Tetragonal BeCa3O4 from first principles

This crystal was built from BeZn3O4 (I-42m) by replacing Zn by Ca.

Structure relaxed by r2SCAN in our DFT code. Also run on that structure: the hybrid HSE06 (Quantum ESPRESSO). Relaxed separately: PBEsol (our DFT code).

Computing times, on virtual CPUs of a shared AMD EPYC server
Method | k-points | One run
r2SCAN (our DFT code) | 8×8×8 | 45 s on 1 CPU
PBEsol (our DFT code) | 8×8×8 | 27 s on 1 CPU
MS-PBEl (VASP) | 8×8×8 | not given
r2SCAN+D3(BJ) (our DFT code) | 8×8×8 | 29 s on 1 CPU
HSE06 (Quantum ESPRESSO) | 4×4×4 | not given
HISS (our DFT code) | 4×4×4 | 40 s on 1 CPU
HSE06+BSE (VASP) | 7×7×7 | not given
One run is the wall time to compute the 8-atom cell from scratch, at fixed geometry with those k-points, plus any analysis of its bands, orbitals and charges, which differs between methods. The time of a method with +BSE in its name includes its semilocal bands and screening, but not the run whose gap it borrows.

The cell's proportions changed by 49% as it relaxed. A machine-learned potential finds that this structure, once disturbed, distorts and gains at least 151 meV per atom.

The crystal is tetragonal (I-42m). Its primitive cell in extended XYZ format, in Å:
8
Lattice="-2.7002 2.7002 3.556 2.7002 -2.7002 3.556 2.7002 2.7002 -3.556" pbc="T T T"
Be 0 0 3.556
O 1.125 -1.125 2.87
O 1.575 1.575 0.686
O -1.125 1.125 2.87
O 1.125 1.125 4.242
Ca 0 0 0
Ca 2.7 0 1.778
Ca 0 2.7 1.778

Property | Method and value
Band gap (eV) | r2SCAN gives 4.29, HSE06 gives 5.11, PBEsol gives 3.64
Formation energy (eV/atom) | r2SCAN gives −2.836, PBEsol gives −2.690
Volume per atom (Å³) | r2SCAN gives 12.96, PBEsol gives 12.81
Mean static permittivity | r2SCAN gives 13.6, PBEsol gives 13.9
Harmonic-mean electron mass (m_e) | r2SCAN gives 0.443, PBEsol gives 0.424
Long-wavelength refractive index | r2SCAN gives 1.85, PBEsol gives 1.93

In r2SCAN the gap is indirect; the valence edge is mainly O p; the conduction edge is mainly Ca s and O s. The machine-learned potential MACE-MPA-0 disagrees on the volume per atom, giving 13.89 Å³. Excitons were added by the Bethe-Salpeter equation (HSE06+BSE, in VASP), on r2SCAN bands moved rigidly to the gap of HSE06. In tests, such excitons' binding energies lay 10 to 90% above those of published calculations. The ions are held still. In a polar crystal their screening weakens the real binding, at times severalfold if it is well under 1 eV. The equation's k-mesh and limited bands can put its refractive index 5% off, or 10% near the absorption edge. HSE06's gap is often 1 to 3 eV too narrow in a wide-gap crystal, and about 1 eV in a thin film, which puts the excitons too low by as much, and an index up to 15% too high. In HSE06+BSE, the lowest direct exciton's binding energy is 0.62 eV and the mean refractive index at 589 nm is 1.92. The binding energy counts from the smallest direct gap, and that exciton is dark or weak. The cohesive energies that follow leave out zero-point motion and spin-orbit coupling. Auxiliary-field quantum Monte Carlo (AFQMC, in our DFT code with VASP) gives a cohesive energy of 5.34 ± 0.08 eV/atom at the r2SCAN geometry, while PBEsol gives 5.68, r2SCAN gives 5.51, Hartree-Fock gives 3.60 and the RPA on Hartree-Fock's orbitals gives 5.04.

At 0 K, r2SCAN finds no imaginary vibration at the zone centre, though PBEsol finds it unstable against strain.